NaAu3S2 (Fd-3m)

This crystal was built from NaAg3S2 (Fd-3m) by replacing Ag by Au.

How was it computed?
We optimised the atoms and lattice with plane-wave LDA in VASP, keeping the symmetry. We then ran the hybrid HSE06@PBE (GPAW) and PW91 (GPAW) on the result. For comparison we relaxed it with the machine-learned potential MACE-MPA-0.

Computing times, on virtual CPUs of a shared server
Method | k-points | One run
LDA (VASP) | 3×3×3 | not given
PW91 (GPAW) | 3×3×3 | 3.1 min on 2 CPUs
HSE06@PBE (GPAW) | 2×2×2 | 4.4 min on 6 CPUs
MACE-MPA-0 | n/a | 1.4 s on 1 CPU
One run is the wall time to compute the 24-atom cell from scratch, at fixed geometry with those k-points, plus any analysis of its bands, orbitals and charges, which differs between methods.

A machine-learned potential finds that this structure, once disturbed, distorts and gains at least 20 meV per atom. The formation energy's elemental references include the S8 molecule.

Where are the atoms?
{"space_group": "Fd-3m (No. 227, origin choice 1)", "abc_angstrom": [12.281, 12.281, 12.281], "angles": [90, 90, 90], "sites": [["Na", "16c", 0.125, 0.125, 0.125], ["S", "32e", 0.134, 0.134, 0.366], ["Au", "48f", 0, 0, 0.3263]]}

What does the calculation predict?
Property | Method and value
Band gap (eV) | LDA gives 0.16, HSE06@PBE gives 0.89, PW91 gives 0.27
Formation energy (eV/atom) | LDA gives −0.234, MACE-MPA-0 gives −0.236
Volume per atom (Å³) | LDA gives 19.29, MACE-MPA-0 gives 20.87
Highest TO phonon at Γ (cm⁻¹) | LDA gives 332, MACE-MPA-0 gives 318

The LDA gap is so narrow that the bands may be crossed or inverted.

What is known of its stability?
At 0 K, LDA finds it unstable against strain.